Relaxed structures: Ag2ZnSiO4

A uniaxial stress strained Ag2ZnSiO4 along [001]. Positive strain is tensile. The atoms and the rest of the lattice relaxed, so that the only stress is the imposed one.

Ag2ZnSiO4 (Pc), relaxed in SG4 (VASP):
{"group": "Pc", "cell": {"a": 5.521, "b": 5.381, "c": 8.74, "beta": 127.84}, "sites": [["Ag", "2a", 0.7608, 0.3013, 0.2667], ["Ag", "2a", 0.9515, 0.197, 0.9762], ["O", "2a", 0.2133, 0.2019, 0.5606], ["O", "2a", 0.3419, 0.387, 0.27], ["O", "2a", 0.5081, 0.1687, 0.9467], ["O", "2a", 0.9137, 0.2915, 0.7066], ["Si", "2a", 0.2434, 0.3186, 0.7456], ["Zn", "2a", 0.4984, 0.1848, 0.4986]]}

Ag2ZnSiO4 (Pc), relaxed in HSE12 (our DFT code):
{"group": "Pc", "cell": {"a": 5.45, "b": 5.528, "c": 8.794, "beta": 127.69}, "sites": [["Ag", "2a", 0.7478, 0.3113, 0.2481], ["Ag", "2a", 0.9879, 0.1963, 0.9966], ["O", "2a", 0.2005, 0.2095, 0.557], ["O", "2a", 0.3516, 0.4096, 0.2821], ["O", "2a", 0.5011, 0.148, 0.935], ["O", "2a", 0.9107, 0.2863, 0.7103], ["Si", "2a", 0.2403, 0.3081, 0.7458], ["Zn", "2a", 0.491, 0.1917, 0.4962]]}

Ag2ZnSiO4 (Pc), relaxed in WC (SIESTA):
{"group": "Pc", "cell": {"a": 5.486, "b": 5.368, "c": 8.753, "beta": 127.34}, "sites": [["Ag", "2a", 0.7645, 0.2984, 0.2638], ["Ag", "2a", 0.9567, 0.2049, 0.9819], ["O", "2a", 0.2095, 0.1968, 0.5593], ["O", "2a", 0.3476, 0.3895, 0.2704], ["O", "2a", 0.5059, 0.164, 0.946], ["O", "2a", 0.9091, 0.2919, 0.7076], ["Si", "2a", 0.2419, 0.315, 0.7453], ["Zn", "2a", 0.4957, 0.1904, 0.4968]]}

Ag2ZnSiO4 (Pc), -1% uniaxial strain along [001], relaxed in HSE06 (our DFT code):
{"group": "Pc", "cell": {"a": 5.462, "b": 5.56, "c": 8.725, "beta": 127.36}, "sites": [["Ag", "2a", 0.7506, 0.3101, 0.2486], ["Ag", "2a", 0.9865, 0.1972, 0.9988], ["O", "2a", 0.1987, 0.2075, 0.5548], ["O", "2a", 0.3528, 0.4121, 0.2817], ["O", "2a", 0.4995, 0.1468, 0.9349], ["O", "2a", 0.9109, 0.2863, 0.7105], ["Si", "2a", 0.2395, 0.3071, 0.7454], ["Zn", "2a", 0.4925, 0.1926, 0.4962]]}

Ag2ZnSiO4 (Pc), -1% uniaxial strain along [001], relaxed in PBEsol (our DFT code):
{"group": "Pc", "cell": {"a": 5.502, "b": 5.403, "c": 8.647, "beta": 127.47}, "sites": [["Ag", "2a", 0.7625, 0.3017, 0.2658], ["Ag", "2a", 0.9537, 0.1952, 0.9802], ["O", "2a", 0.2109, 0.2011, 0.5581], ["O", "2a", 0.3442, 0.3904, 0.2705], ["O", "2a", 0.5056, 0.1653, 0.9458], ["O", "2a", 0.9123, 0.2925, 0.7071], ["Si", "2a", 0.2422, 0.3173, 0.7453], ["Zn", "2a", 0.4996, 0.1861, 0.4983]]}

Ag2ZnSiO4 (Pc), -1% uniaxial strain along [001], relaxed in r2SCAN (our DFT code):
{"group": "Pc", "cell": {"a": 5.453, "b": 5.482, "c": 8.693, "beta": 127.08}, "sites": [["Ag", "2a", 0.7569, 0.2968, 0.2529], ["Ag", "2a", 0.9765, 0.1998, 0.9943], ["O", "2a", 0.2025, 0.2056, 0.556], ["O", "2a", 0.3527, 0.4057, 0.2791], ["O", "2a", 0.4978, 0.1505, 0.9367], ["O", "2a", 0.9097, 0.29, 0.7093], ["Si", "2a", 0.2394, 0.3099, 0.7452], ["Zn", "2a", 0.4955, 0.1932, 0.4975]]}

Ag2ZnSiO4 (Pc), -1% uniaxial strain along [001], relaxed in SG4 (VASP):
{"group": "Pc", "cell": {"a": 5.508, "b": 5.403, "c": 8.653, "beta": 127.3}, "sites": [["Ag", "2a", 0.7646, 0.2981, 0.2661], ["Ag", "2a", 0.9524, 0.1977, 0.9809], ["O", "2a", 0.211, 0.2001, 0.5584], ["O", "2a", 0.3447, 0.3907, 0.2699], ["O", "2a", 0.5036, 0.1661, 0.9452], ["O", "2a", 0.9126, 0.2932, 0.7072], ["Si", "2a", 0.2417, 0.3174, 0.7449], ["Zn", "2a", 0.5005, 0.1867, 0.4984]]}

Ag2ZnSiO4 (Pc), -1% uniaxial strain along [001], relaxed in r2SCAN+D3(BJ)-ATM (our DFT code):
{"group": "Pc", "cell": {"a": 5.444, "b": 5.451, "c": 8.666, "beta": 126.97}, "sites": [["Ag", "2a", 0.7588, 0.2947, 0.2548], ["Ag", "2a", 0.973, 0.1994, 0.9926], ["O", "2a", 0.204, 0.2048, 0.5565], ["O", "2a", 0.3521, 0.4029, 0.2777], ["O", "2a", 0.4975, 0.1528, 0.9377], ["O", "2a", 0.9094, 0.2915, 0.7088], ["Si", "2a", 0.2395, 0.3114, 0.7452], ["Zn", "2a", 0.4967, 0.1926, 0.4977]]}

Ag2ZnSiO4 (Pc), -1% uniaxial strain along [001], relaxed in HSE12 (our DFT code):
{"group": "Pc", "cell": {"a": 5.445, "b": 5.552, "c": 8.705, "beta": 127.34}, "sites": [["Ag", "2a", 0.7497, 0.3117, 0.2481], ["Ag", "2a", 0.9879, 0.1958, 0.9993], ["O", "2a", 0.1987, 0.2082, 0.5549], ["O", "2a", 0.3526, 0.4123, 0.282], ["O", "2a", 0.4994, 0.1468, 0.9346], ["O", "2a", 0.9107, 0.2864, 0.7106], ["Si", "2a", 0.2396, 0.3072, 0.7455], ["Zn", "2a", 0.4924, 0.1922, 0.4961]]}

Ag2ZnSiO4 (Pc), -0.5% uniaxial strain along [001], relaxed in HSE06 (our DFT code):
{"group": "Pc", "cell": {"a": 5.464, "b": 5.549, "c": 8.77, "beta": 127.54}, "sites": [["Ag", "2a", 0.7496, 0.31, 0.2487], ["Ag", "2a", 0.9864, 0.1974, 0.9974], ["O", "2a", 0.1997, 0.2081, 0.5559], ["O", "2a", 0.3523, 0.4107, 0.2818], ["O", "2a", 0.5004, 0.1475, 0.9351], ["O", "2a", 0.9109, 0.2863, 0.7103], ["Si", "2a", 0.2399, 0.3076, 0.7456], ["Zn", "2a", 0.4917, 0.1923, 0.4962]]}

Ag2ZnSiO4 (Pc), -0.5% uniaxial strain along [001], relaxed in PBEsol (our DFT code):
{"group": "Pc", "cell": {"a": 5.509, "b": 5.392, "c": 8.69, "beta": 127.73}, "sites": [["Ag", "2a", 0.7607, 0.3029, 0.2659], ["Ag", "2a", 0.9534, 0.195, 0.9781], ["O", "2a", 0.2119, 0.2019, 0.5591], ["O", "2a", 0.3431, 0.3887, 0.2706], ["O", "2a", 0.5077, 0.1663, 0.9464], ["O", "2a", 0.9128, 0.2918, 0.7069], ["Si", "2a", 0.2429, 0.3178, 0.7455], ["Zn", "2a", 0.4986, 0.1854, 0.4984]]}

Ag2ZnSiO4 (Pc), -0.5% uniaxial strain along [001], relaxed in r2SCAN (our DFT code):
{"group": "Pc", "cell": {"a": 5.461, "b": 5.468, "c": 8.737, "beta": 127.31}, "sites": [["Ag", "2a", 0.756, 0.2976, 0.2537], ["Ag", "2a", 0.9754, 0.1996, 0.9919], ["O", "2a", 0.2043, 0.2063, 0.5574], ["O", "2a", 0.3512, 0.4035, 0.2788], ["O", "2a", 0.4994, 0.1522, 0.9376], ["O", "2a", 0.9099, 0.2896, 0.7087], ["Si", "2a", 0.2401, 0.3108, 0.7455], ["Zn", "2a", 0.4947, 0.1922, 0.4975]]}

Ag2ZnSiO4 (Pc), -0.5% uniaxial strain along [001], relaxed in SG4 (VASP):
{"group": "Pc", "cell": {"a": 5.516, "b": 5.391, "c": 8.697, "beta": 127.58}, "sites": [["Ag", "2a", 0.7628, 0.3, 0.2667], ["Ag", "2a", 0.9515, 0.1971, 0.9781], ["O", "2a", 0.2126, 0.201, 0.5597], ["O", "2a", 0.3429, 0.3885, 0.2698], ["O", "2a", 0.506, 0.1678, 0.9461], ["O", "2a", 0.9132, 0.2923, 0.7068], ["Si", "2a", 0.2426, 0.3182, 0.7453], ["Zn", "2a", 0.4995, 0.1855, 0.4985]]}

Ag2ZnSiO4 (Pc), -0.5% uniaxial strain along [001], relaxed in r2SCAN+D3(BJ)-ATM (our DFT code):
{"group": "Pc", "cell": {"a": 5.452, "b": 5.435, "c": 8.71, "beta": 127.22}, "sites": [["Ag", "2a", 0.7579, 0.2959, 0.2558], ["Ag", "2a", 0.9717, 0.199, 0.9899], ["O", "2a", 0.206, 0.2055, 0.558], ["O", "2a", 0.3502, 0.4005, 0.2773], ["O", "2a", 0.4993, 0.1548, 0.9387], ["O", "2a", 0.9097, 0.2909, 0.7081], ["Si", "2a", 0.2403, 0.3123, 0.7454], ["Zn", "2a", 0.4958, 0.1914, 0.4977]]}

Ag2ZnSiO4 (Pc), -0.5% uniaxial strain along [001], relaxed in HSE12 (our DFT code):
{"group": "Pc", "cell": {"a": 5.447, "b": 5.54, "c": 8.749, "beta": 127.52}, "sites": [["Ag", "2a", 0.7488, 0.3115, 0.2481], ["Ag", "2a", 0.9878, 0.1961, 0.9979], ["O", "2a", 0.1996, 0.2087, 0.5559], ["O", "2a", 0.3521, 0.411, 0.282], ["O", "2a", 0.5003, 0.1474, 0.9348], ["O", "2a", 0.9107, 0.2863, 0.7104], ["Si", "2a", 0.24, 0.3076, 0.7457], ["Zn", "2a", 0.4917, 0.192, 0.4961]]}

Ag2ZnSiO4 (Pc), +0.5% uniaxial strain along [001], relaxed in HSE06 (our DFT code):
{"group": "Pc", "cell": {"a": 5.47, "b": 5.527, "c": 8.857, "beta": 127.92}, "sites": [["Ag", "2a", 0.7471, 0.3101, 0.2484], ["Ag", "2a", 0.9867, 0.1974, 0.9945], ["O", "2a", 0.2017, 0.2096, 0.558], ["O", "2a", 0.351, 0.4079, 0.282], ["O", "2a", 0.5025, 0.1491, 0.9358], ["O", "2a", 0.911, 0.2863, 0.71], ["Si", "2a", 0.2408, 0.3086, 0.746], ["Zn", "2a", 0.4902, 0.1914, 0.4963]]}

Ag2ZnSiO4 (Pc), +0.5% uniaxial strain along [001], relaxed in PBEsol (our DFT code):
{"group": "Pc", "cell": {"a": 5.519, "b": 5.371, "c": 8.777, "beta": 128.22}, "sites": [["Ag", "2a", 0.757, 0.3046, 0.2656], ["Ag", "2a", 0.9534, 0.1948, 0.9745], ["O", "2a", 0.2134, 0.2036, 0.5609], ["O", "2a", 0.3412, 0.3858, 0.271], ["O", "2a", 0.5116, 0.1679, 0.9474], ["O", "2a", 0.9137, 0.2904, 0.7067], ["Si", "2a", 0.2442, 0.3186, 0.7461], ["Zn", "2a", 0.4965, 0.1843, 0.4987]]}

Ag2ZnSiO4 (Pc), +0.5% uniaxial strain along [001], relaxed in r2SCAN (our DFT code):
{"group": "Pc", "cell": {"a": 5.475, "b": 5.439, "c": 8.824, "beta": 127.77}, "sites": [["Ag", "2a", 0.7539, 0.2994, 0.2552], ["Ag", "2a", 0.9736, 0.199, 0.987], ["O", "2a", 0.2079, 0.2077, 0.5602], ["O", "2a", 0.3481, 0.399, 0.2783], ["O", "2a", 0.5027, 0.1556, 0.9393], ["O", "2a", 0.9104, 0.2887, 0.7077], ["Si", "2a", 0.2414, 0.3125, 0.746], ["Zn", "2a", 0.493, 0.1902, 0.4975]]}

Ag2ZnSiO4 (Pc), +0.5% uniaxial strain along [001], relaxed in SG4 (VASP):
{"group": "Pc", "cell": {"a": 5.525, "b": 5.372, "c": 8.783, "beta": 128.1}, "sites": [["Ag", "2a", 0.7586, 0.3022, 0.2664], ["Ag", "2a", 0.9518, 0.1973, 0.9743], ["O", "2a", 0.214, 0.2028, 0.5615], ["O", "2a", 0.3409, 0.3857, 0.2704], ["O", "2a", 0.5103, 0.1693, 0.9473], ["O", "2a", 0.9141, 0.2907, 0.7066], ["Si", "2a", 0.2441, 0.3189, 0.7459], ["Zn", "2a", 0.4972, 0.1842, 0.4987]]}

Ag2ZnSiO4 (Pc), +0.5% uniaxial strain along [001], relaxed in r2SCAN+D3(BJ)-ATM (our DFT code):
{"group": "Pc", "cell": {"a": 5.468, "b": 5.407, "c": 8.797, "beta": 127.7}, "sites": [["Ag", "2a", 0.7557, 0.2981, 0.2573], ["Ag", "2a", 0.9698, 0.1983, 0.9849], ["O", "2a", 0.2097, 0.2071, 0.5608], ["O", "2a", 0.3469, 0.3958, 0.2767], ["O", "2a", 0.5029, 0.1584, 0.9405], ["O", "2a", 0.9103, 0.29, 0.7071], ["Si", "2a", 0.2416, 0.3142, 0.746], ["Zn", "2a", 0.4941, 0.1892, 0.4977]]}

Ag2ZnSiO4 (Pc), +0.5% uniaxial strain along [001], relaxed in HSE12 (our DFT code):
{"group": "Pc", "cell": {"a": 5.453, "b": 5.518, "c": 8.836, "beta": 127.87}, "sites": [["Ag", "2a", 0.7468, 0.3112, 0.2481], ["Ag", "2a", 0.9879, 0.1966, 0.9952], ["O", "2a", 0.2015, 0.21, 0.558], ["O", "2a", 0.3511, 0.4083, 0.2822], ["O", "2a", 0.5021, 0.1487, 0.9354], ["O", "2a", 0.9107, 0.2861, 0.7101], ["Si", "2a", 0.2407, 0.3084, 0.746], ["Zn", "2a", 0.4902, 0.1914, 0.4961]]}

Ag2ZnSiO4 (Pc), +1% uniaxial strain along [001], relaxed in HSE06 (our DFT code):
{"group": "Pc", "cell": {"a": 5.472, "b": 5.516, "c": 8.879, "beta": 127.9}, "sites": [["Ag", "2a", 0.0003, 0.198, 0.5068], ["Ag", "2a", 0.249, 0.3104, 0.2515], ["O", "2a", 0.0846, 0.2102, 0.941], ["O", "2a", 0.4912, 0.2857, 0.7901], ["O", "2a", 0.6316, 0.1496, 0.564], ["O", "2a", 0.7865, 0.4067, 0.218], ["Si", "2a", 0.7489, 0.3088, 0.7539], ["Zn", "2a", 0.497, 0.1912, 0.0038]]}

Ag2ZnSiO4 (Pc), +1% uniaxial strain along [001], relaxed in PBEsol (our DFT code):
{"group": "Pc", "cell": {"a": 5.524, "b": 5.36, "c": 8.821, "beta": 128.49}, "sites": [["Ag", "2a", 0.7551, 0.3064, 0.2655], ["Ag", "2a", 0.9531, 0.1953, 0.9726], ["O", "2a", 0.2144, 0.2044, 0.5619], ["O", "2a", 0.3399, 0.3841, 0.2712], ["O", "2a", 0.514, 0.169, 0.9482], ["O", "2a", 0.9141, 0.2895, 0.7065], ["Si", "2a", 0.2451, 0.3191, 0.7464], ["Zn", "2a", 0.4953, 0.1833, 0.4987]]}

Ag2ZnSiO4 (Pc), +1% uniaxial strain along [001], relaxed in r2SCAN (our DFT code):
{"group": "Pc", "cell": {"a": 5.477, "b": 5.428, "c": 8.868, "beta": 127.98}, "sites": [["Ag", "2a", 0.7523, 0.3, 0.255], ["Ag", "2a", 0.974, 0.1993, 0.9856], ["O", "2a", 0.2086, 0.2085, 0.5611], ["O", "2a", 0.3473, 0.3976, 0.2784], ["O", "2a", 0.5044, 0.1563, 0.9396], ["O", "2a", 0.9106, 0.2882, 0.7076], ["Si", "2a", 0.2419, 0.3129, 0.7462], ["Zn", "2a", 0.492, 0.1896, 0.4975]]}

Ag2ZnSiO4 (Pc), +1% uniaxial strain along [001], relaxed in SG4 (VASP):
{"group": "Pc", "cell": {"a": 5.529, "b": 5.362, "c": 8.827, "beta": 128.33}, "sites": [["Ag", "2a", 0.7568, 0.303, 0.266], ["Ag", "2a", 0.952, 0.1975, 0.9727], ["O", "2a", 0.2146, 0.2036, 0.5624], ["O", "2a", 0.34, 0.3843, 0.2706], ["O", "2a", 0.5122, 0.17, 0.9477], ["O", "2a", 0.9145, 0.2899, 0.7066], ["Si", "2a", 0.2448, 0.3192, 0.7462], ["Zn", "2a", 0.496, 0.1837, 0.4988]]}

Ag2ZnSiO4 (Pc), +1% uniaxial strain along [001], relaxed in r2SCAN+D3(BJ)-ATM (our DFT code):
{"group": "Pc", "cell": {"a": 5.472, "b": 5.394, "c": 8.84, "beta": 127.92}, "sites": [["Ag", "2a", 0.7545, 0.2988, 0.2575], ["Ag", "2a", 0.9696, 0.1983, 0.9831], ["O", "2a", 0.2109, 0.2078, 0.562], ["O", "2a", 0.3457, 0.394, 0.2767], ["O", "2a", 0.5045, 0.1596, 0.941], ["O", "2a", 0.9104, 0.2894, 0.7068], ["Si", "2a", 0.2422, 0.3148, 0.7462], ["Zn", "2a", 0.4931, 0.1884, 0.4977]]}

Ag2ZnSiO4 (Pc), +1% uniaxial strain along [001], relaxed in HSE12 (our DFT code):
{"group": "Pc", "cell": {"a": 5.455, "b": 5.506, "c": 8.859, "beta": 127.86}, "sites": [["Ag", "2a", 0.2498, 0.3112, 0.252], ["Ag", "2a", 0.9999, 0.1969, 0.506], ["O", "2a", 0.0844, 0.2106, 0.941], ["O", "2a", 0.4908, 0.2859, 0.79], ["O", "2a", 0.632, 0.1493, 0.5644], ["O", "2a", 0.7861, 0.4071, 0.2178], ["Si", "2a", 0.7488, 0.3088, 0.7539], ["Zn", "2a", 0.4971, 0.1912, 0.0039]]}

Ag2ZnSiO4 (Pc), +1% uniaxial strain along [001], relaxed in WC (SIESTA):
{"group": "Pc", "cell": {"a": 5.493, "b": 5.344, "c": 8.841, "beta": 127.78}, "sites": [["Ag", "2a", 0.7615, 0.2991, 0.2637], ["Ag", "2a", 0.9565, 0.2047, 0.9782], ["O", "2a", 0.2114, 0.1989, 0.5613], ["O", "2a", 0.3453, 0.3858, 0.2707], ["O", "2a", 0.5095, 0.1662, 0.947], ["O", "2a", 0.9097, 0.2907, 0.7073], ["Si", "2a", 0.2431, 0.3163, 0.7459], ["Zn", "2a", 0.4938, 0.1889, 0.4969]]}

Ag2ZnSiO4 (Pc), +1% uniaxial strain along [001], other dimensions held, relaxed in HSE06 (our DFT code):
{"group": "Pc", "cell": {"a": 5.487, "b": 5.539, "c": 8.902, "beta": 128.02}, "sites": [["Ag", "2a", 0.7467, 0.3125, 0.2487], ["Ag", "2a", 0.9868, 0.197, 0.9939], ["O", "2a", 0.2028, 0.2102, 0.5589], ["O", "2a", 0.3502, 0.4081, 0.2822], ["O", "2a", 0.5024, 0.1491, 0.9355], ["O", "2a", 0.9113, 0.2853, 0.7096], ["Si", "2a", 0.241, 0.3084, 0.746], ["Zn", "2a", 0.4898, 0.1913, 0.4961]]}

Ag2ZnSiO4 (Pc), +1% uniaxial strain along [001], other dimensions held, relaxed in PBEsol (our DFT code):
{"group": "Pc", "cell": {"a": 5.535, "b": 5.381, "c": 8.821, "beta": 128.26}, "sites": [["Ag", "2a", 0.7556, 0.3058, 0.2647], ["Ag", "2a", 0.9549, 0.1954, 0.9748], ["O", "2a", 0.2131, 0.2045, 0.5611], ["O", "2a", 0.3413, 0.3866, 0.2719], ["O", "2a", 0.5117, 0.1668, 0.9466], ["O", "2a", 0.9141, 0.2892, 0.7069], ["Si", "2a", 0.2443, 0.3179, 0.7462], ["Zn", "2a", 0.496, 0.1849, 0.4989]]}

Ag2ZnSiO4 (Pc), +1% uniaxial strain along [001], other dimensions held, relaxed in r2SCAN (our DFT code):
{"group": "Pc", "cell": {"a": 5.49, "b": 5.451, "c": 8.869, "beta": 127.82}, "sites": [["Ag", "2a", 0.7528, 0.3012, 0.2548], ["Ag", "2a", 0.9748, 0.1988, 0.9869], ["O", "2a", 0.2083, 0.2086, 0.5607], ["O", "2a", 0.3474, 0.3994, 0.2788], ["O", "2a", 0.5028, 0.1552, 0.9387], ["O", "2a", 0.9108, 0.2875, 0.7076], ["Si", "2a", 0.2415, 0.3121, 0.7461], ["Zn", "2a", 0.4926, 0.1902, 0.4975]]}

Ag2ZnSiO4 (Pc), +1% uniaxial strain along [001], other dimensions held, relaxed in SG4 (VASP):
{"group": "Pc", "cell": {"a": 5.543, "b": 5.381, "c": 8.828, "beta": 128.12}, "sites": [["Ag", "2a", 0.7573, 0.3036, 0.2656], ["Ag", "2a", 0.9529, 0.1978, 0.9745], ["O", "2a", 0.2137, 0.2038, 0.5616], ["O", "2a", 0.3408, 0.3865, 0.2712], ["O", "2a", 0.5104, 0.1682, 0.9464], ["O", "2a", 0.9148, 0.289, 0.7068], ["Si", "2a", 0.2442, 0.3181, 0.746], ["Zn", "2a", 0.4968, 0.185, 0.499]]}

Ag2ZnSiO4 (Pc), +1% uniaxial strain along [001], other dimensions held, relaxed in r2SCAN+D3(BJ)-ATM (our DFT code):
{"group": "Pc", "cell": {"a": 5.473, "b": 5.428, "c": 8.841, "beta": 127.72}, "sites": [["Ag", "2a", 0.7542, 0.2991, 0.2556], ["Ag", "2a", 0.9732, 0.199, 0.9863], ["O", "2a", 0.2086, 0.2081, 0.5608], ["O", "2a", 0.3474, 0.3977, 0.278], ["O", "2a", 0.5027, 0.1566, 0.9392], ["O", "2a", 0.9102, 0.2886, 0.7075], ["Si", "2a", 0.2415, 0.313, 0.746], ["Zn", "2a", 0.4932, 0.1899, 0.4975]]}

Ag2ZnSiO4 (Pc), +1% uniaxial strain along [001], other dimensions held, relaxed in HSE12 (our DFT code):
{"group": "Pc", "cell": {"a": 5.469, "b": 5.53, "c": 8.881, "beta": 127.95}, "sites": [["Ag", "2a", 0.7463, 0.3132, 0.2481], ["Ag", "2a", 0.9882, 0.196, 0.9947], ["O", "2a", 0.2027, 0.2108, 0.5589], ["O", "2a", 0.3502, 0.4084, 0.2824], ["O", "2a", 0.5019, 0.1488, 0.9351], ["O", "2a", 0.911, 0.2855, 0.7097], ["Si", "2a", 0.2409, 0.3084, 0.7461], ["Zn", "2a", 0.4898, 0.1912, 0.496]]}
